Relaxed structures: Mg2SiO4

One point defect at a time was put into Mg2SiO4: Si-on-Mg antisite; F interstitial. The perfect cell has 28 atoms. Its lattice was held, and the atoms relaxed.

A neutral Si-on-Mg antisite in Mg2SiO4 (Fd-3m), 28-atom cell, relaxed in PBEsol (VASP):
28
Lattice="0 -4.0384 -4.0384 0 -4.0384 4.0384 -8.0769 0 0" pbc="T T T"
O -0.933 -3.098 -3.059
O -2.667 -5.102 -2.969
Mg -3.156 -3.151 -2.947
O -7.066 -3.002 -1.069
O -2.943 -7.025 -1.018
Mg -4.971 -6.937 -1.037
O -0.969 -5.13 -1.002
Mg -7.024 -5.04 -1.007
Mg -1.027 -3.075 -0.993
O -0.927 -1 -0.982
O -5.022 -4.956 -0.885
O -3.081 -3.064 -0.92
Mg -2.981 -1.002 -0.919
Si -4.028 -4.051 0.035
Si -5.184 -1.036 0.67
O -5.048 -3.014 0.936
O -7.024 -0.988 0.893
O -5.175 -6.848 0.994
O -7.128 -5.067 1.02
Mg -1.056 -5.097 1.004
O -3.093 -5.001 1.033
Mg -7.1 -3.088 1.031
O -1.002 -3.062 1.082
Si -6.208 -6.059 1.946
Si -1.913 -2.066 2.064
O -5.255 -5.087 2.929
O -7.094 -3.071 3.066
Si -0.021 -4.023 3.997

A neutral F interstitial in Mg2SiO4 (Fd-3m), 28-atom cell, spin-polarized, relaxed in PBEsol (VASP):
29
Lattice="0 -4.0384 -4.0384 0 -4.0384 4.0384 -8.0769 0 0" pbc="T T T"
O -7.163 -5.017 -3.008
O -2.92 -5.042 -2.958
Si -6.331 -2.259 -2.199
Si -1.956 -6.018 -2.033
O -7.269 -3.233 -1.209
O -2.872 -6.905 -1.016
Mg -4.932 -6.806 -0.995
Mg -7.129 -5.164 -1.043
O -1.04 -5.075 -1.045
O -5.009 -4.864 -0.971
Mg -1.104 -3.086 -1.019
O -3.093 -2.972 -0.945
O -5.866 -1.778 -0.755
Si -4.027 -3.961 0.036
Si -8.03 -0.034 -0.022
O -0.962 -7.131 0.897
Mg -7.014 -3.058 0.93
O -5.13 -7.008 1.001
Mg -3.068 -7.016 1.036
O -7.076 -5.136 0.953
Mg -1.019 -5.06 0.955
O -3.057 -4.958 0.976
O -1.025 -2.98 1.044
Mg -5.035 -0.991 0.95
O -4.963 -3.078 1.083
O -0.841 -5.059 3.013
Mg -2.747 -4.915 3.083
O -7.044 -3.128 3.052
F -4.486 -4.514 3.193
